Relaxed structures: BiFeO3

In BiFeO3, one Fe atom in 6 was replaced by Ti or Ni. All runs used one cell of 30 atoms, in which the atoms and the lattice relaxed.

Ni substituting for Fe in BiFeO3 (R3c), 1 in 6, spin-polarized, relaxed in PBEsol (VASP):
30
Lattice="-5.5249 0 0 2.7625 -4.7847 0 0 0 13.5216" pbc="T T T"
Bi 0 0 0.011
O -3.872 -2.691 0.617
O -1.258 -2.008 0.617
O -3.157 -0.086 0.617
Fe 0 -3.19 1.491
Bi -2.762 -1.595 2.321
O 1.109 -4.293 2.894
O -1.51 -3.598 2.894
O 0.401 -1.678 2.894
Fe 0 0 3.765
Bi 0 -3.19 4.599
O -3.163 -3.273 5.163
O -1.109 -1.103 5.163
O -4.016 -0.409 5.163
Fe -2.762 -1.595 6.028
Bi 0 0 6.882
O -1.633 -2.705 7.413
O -4.288 -2.018 7.413
O -2.366 -0.062 7.413
Fe 0 -3.19 8.29
Bi -2.762 -1.595 9.164
O -1.073 -4.289 9.617
O 1.489 -3.569 9.617
O -0.416 -1.711 9.617
Ni 0 0 10.518
Bi 0 -3.19 11.319
O -2.406 -3.252 11.855
O -4.376 -1.075 11.855
O -1.506 -0.458 11.855
Fe -2.762 -1.595 12.754
